Relaxed structures: Au3CdPb

A uniaxial stress strained Au3CdPb along [11-20]. Positive strain is tensile. The atoms and the rest of the lattice relaxed, so that the only stress is the imposed one.

Au3CdPb (P3m1), -0.5% uniaxial strain along [11-20], relaxed in PBEsol (VASP):
{"group": "Cm", "cell": {"a": 8.012, "b": 4.581, "c": 5.858, "beta": 90.26}, "sites": [["Au", "2a", 0.1664, 0.5, 0.9737], ["Au", "2a", 0.3344, 0, 0.8358], ["Au", "2a", 0.499, 0.5, 0.1693], ["Cd", "2a", 0.002, 0, 0.6746], ["Pb", "2a", 0.3315, 0, 0.3466]]}

Au3CdPb (P3m1), -1% uniaxial strain along [11-20], relaxed in PBEsol (VASP):
{"group": "Cm", "cell": {"a": 8.051, "b": 4.558, "c": 5.858, "beta": 90.53}, "sites": [["Au", "2a", 0.1662, 0.5, 0.9737], ["Au", "2a", 0.3355, 0, 0.8359], ["Au", "2a", 0.498, 0.5, 0.1693], ["Cd", "2a", 0.004, 0, 0.6746], ["Pb", "2a", 0.3297, 0, 0.3466]]}

Au3CdPb (P3m1), -1.5% uniaxial strain along [11-20], relaxed in PBEsol (VASP):
{"group": "Cm", "cell": {"a": 8.091, "b": 4.535, "c": 5.858, "beta": 90.83}, "sites": [["Au", "2a", 0.1659, 0.5, 0.9738], ["Au", "2a", 0.3365, 0, 0.836], ["Au", "2a", 0.497, 0.5, 0.1692], ["Cd", "2a", 0.0059, 0, 0.6744], ["Pb", "2a", 0.328, 0, 0.3466]]}

Au3CdPb (P3m1), -1.5% uniaxial strain along [11-20], other dimensions held, relaxed in PBEsol (VASP):
{"group": "Cm", "cell": {"a": 7.974, "b": 4.535, "c": 5.857, "beta": 90.0}, "sites": [["Au", "2a", 0.1663, 0.5, 0.9748], ["Au", "2a", 0.3353, 0, 0.836], ["Au", "2a", 0.4983, 0.5, 0.1685], ["Cd", "2a", 0.0034, 0, 0.6725], ["Pb", "2a", 0.3301, 0, 0.3482]]}
